Relaxed structures: Ga5AlN6

The amount of C in Ga5AlN6 was varied, by putting it in place of one N atom (site 3 of 3) in cells of 36 and 12 atoms. In each cell the atoms and the lattice relaxed.

C substituting for N (site 3 of 3) in Ga5AlN6 (P31m), 5.56% C, spin-polarized, relaxed in PBE (Quantum ESPRESSO):
{"group": "R3m", "cell": {"a": 9.614, "c": 15.728}, "sites": [["Al", "3a", 0, 0, 0.1677], ["Al", "3a", 0, 0, 0.5006], ["Al", "3a", 0, 0, 0.8361], ["C", "3a", 0, 0, 0.7117], ["Ga", "9b", 0.1102, 0.2204, 0.0006], ["Ga", "9b", 0.1103, 0.2205, 0.6651], ["Ga", "9b", 0.1105, 0.2209, 0.3335], ["Ga", "18c", 0.0004, 0.3344, 0.5001], ["N", "3a", 0, 0, 0.0458], ["N", "3a", 0, 0, 0.3783], ["N", "9b", 0.1083, 0.2166, 0.2073], ["N", "9b", 0.1089, 0.2177, 0.8757], ["N", "9b", 0.1092, 0.2183, 0.5388], ["N", "18c", 0.0003, 0.3341, 0.7076]]}

C substituting for N (site 3 of 3) in Ga5AlN6 (P31m), 16.7% C, relaxed in PBE (Quantum ESPRESSO):
{"group": "P31m", "cell": {"a": 5.571, "c": 5.278}, "sites": [["Al", "1a", 0, 0, 0.5107], ["C", "1a", 0, 0, 0.1343], ["Ga", "2b", "1/3", "2/3", 0.4992], ["Ga", "3c", 0, 0.6696, 0.9988], ["N", "2b", "1/3", "2/3", 0.1223], ["N", "3c", 0, 0.6706, 0.6218]]}
